Relaxed structures: CuCr2S4

Biaxial strain was applied to CuCr2S4 in the (001) plane. Positive strain is tensile. The atoms and the rest of the lattice relaxed, so that the only stress is the imposed one.

CuCr2S4 (I41/amd), spin-polarized, relaxed in PBEsol (VASP):
{"group": "I4_1/amd", "origin": 2, "cell": {"a": 6.851, "c": 9.67}, "sites": [["Cr", "8c", 0, 0, 0], ["Cu", "4b", 0, 0.25, 0.375], ["S", "16h", 0, 0.0154, 0.7572]]}

CuCr2S4 (I41/amd), -2% biaxial strain in the (001) plane, spin-polarized, relaxed in PBEsol (VASP):
{"group": "I4_1/amd", "origin": 2, "cell": {"a": 6.709, "c": 9.882}, "sites": [["Cr", "8c", 0, 0, 0], ["Cu", "4b", 0, 0.25, 0.375], ["S", "16h", 0, 0.0095, 0.7621]]}

CuCr2S4 (I41/amd), -1% biaxial strain in the (001) plane, spin-polarized, relaxed in PBEsol (VASP):
{"group": "I4_1/amd", "origin": 2, "cell": {"a": 6.778, "c": 9.784}, "sites": [["Cr", "8c", 0, 0, 0], ["Cu", "4b", 0, 0.25, 0.375], ["S", "16h", 0, 0.0123, 0.7598]]}

CuCr2S4 (I41/amd), +1% biaxial strain in the (001) plane, spin-polarized, relaxed in PBEsol (VASP):
{"group": "I4_1/amd", "origin": 2, "cell": {"a": 6.915, "c": 9.587}, "sites": [["Cr", "8c", 0, 0, 0], ["Cu", "4b", 0, 0.25, 0.375], ["S", "16h", 0, 0.0177, 0.7553]]}

CuCr2S4 (I41/amd), +2% biaxial strain in the (001) plane, spin-polarized, relaxed in PBEsol (VASP):
{"group": "I4_1/amd", "origin": 2, "cell": {"a": 6.983, "c": 9.488}, "sites": [["Cr", "8c", 0, 0, 0], ["Cu", "4b", 0, 0.25, 0.375], ["S", "16h", 0, 0.0203, 0.753]]}

CuCr2S4 (I41/amd), +2% biaxial strain in the (001) plane, other dimensions held, spin-polarized, relaxed in PBEsol (VASP):
{"group": "I4_1/amd", "origin": 2, "cell": {"a": 6.983, "c": 9.682}, "sites": [["Cr", "8c", 0, 0, 0], ["Cu", "4b", 0, 0.25, 0.375], ["S", "16h", 0, 0.0184, 0.7558]]}
